Relaxed structures: CdCl2

In CdCl2, every Cl atom was replaced by F or I. Each began in the structure of CdCl2, and the atoms and the lattice relaxed within its symmetry.

CdCl2 (R-3m), relaxed in PBE+D3(BJ) (GPAW):
{"group": "R-3m", "cell": {"a": 3.851, "c": 17.5}, "sites": [["Cd", "3a", 0, 0, 0], ["Cl", "6c", 0, 0, 0.251]]}

CdCl2 (R-3m), relaxed in vdW-DF-cx (VASP):
{"group": "R-3m", "cell": {"a": 3.83, "c": 17.766}, "sites": [["Cd", "3a", 0, 0, 0], ["Cl", "6c", 0, 0, 0.2518]]}

CdCl2 (R-3m), relaxed in PBE+D3 (SIESTA):
{"group": "R-3m", "cell": {"a": 3.881, "c": 17.319}, "sites": [["Cd", "3a", 0, 0, 0], ["Cl", "6c", 0, 0, 0.2496]]}

CdI2 (R-3m), relaxed in PBE+D3(BJ) (GPAW):
{"group": "R-3m", "cell": {"a": 4.243, "c": 20.558}, "sites": [["Cd", "3a", 0, 0, 0], ["I", "6c", 0, 0, 0.2493]]}

CdI2 (R-3m), relaxed in vdW-DF-cx (VASP):
{"group": "R-3m", "cell": {"a": 4.232, "c": 20.623}, "sites": [["Cd", "3a", 0, 0, 0], ["I", "6c", 0, 0, 0.2496]]}

CdI2 (R-3m), relaxed in PBE+D3 (SIESTA):
{"group": "R-3m", "cell": {"a": 4.258, "c": 20.845}, "sites": [["Cd", "3a", 0, 0, 0], ["I", "6c", 0, 0, 0.2495]]}
